La2CoNiS6 (R-3)

The starting structure is that of LaNiO3 (R-3c), with O replaced by S and half of the Ni replaced by Co in one ordered arrangement.

Method
PBE: plane-wave DFT (VASP), gave the structure
MACE-MPA-0: machine-learned potential, relaxed for itself

Computing times, on virtual CPUs of a shared server
Method | k-points | One run
PBE (VASP) | 6×6×6 | 2.6 min on 8 CPUs
MACE-MPA-0 | n/a | under 1 s on 1 CPU
One run is the wall time to compute the 10-atom cell from scratch, at fixed geometry with those k-points, plus any analysis of its bands, orbitals and charges, which differs between methods.

The density of states is a broadened average over interpolated bands, and can be 20% or more from the value at the Fermi level itself. The formation energy's elemental references include the S8 molecule. The spins were started parallel, and another order may lie lower.

Properties
Property | Method and value
Formation energy (eV/atom) | PBE gives −1.140, MACE-MPA-0 gives −1.152
Spin moment per atom (μB) | PBE gives 0.10
Volume per atom (Å³) | PBE gives 18.77, MACE-MPA-0 gives 18.76
Bulk modulus (GPa) | MACE-MPA-0 gives 97
Density of states at E_F (states/eV per atom) | PBE gives 0.55

It has no band gap in PBE, and the states at the Fermi level are mainly Co d, S p and Ni d.

Stability
At 0 K, MACE-MPA-0 finds no imaginary vibration in a supercell of 80 atoms.

Structure
The crystal is trigonal (R-3). Its primitive cell in POSCAR format:
La2CoNiS6
1.0
3.3874 1.9557 4.7211
-3.3874 1.9557 4.7211
0 -3.9114 4.7211
S Co Ni La
6 1 1 2
Direct
0.8295 0.2466 0.6742
0.2466 0.6742 0.8295
0.6742 0.8295 0.2466
0.1705 0.7534 0.3258
0.3258 0.1705 0.7534
0.7534 0.3258 0.1705
0 0 0
0.5 0.5 0.5
0.25 0.25 0.25
0.75 0.75 0.75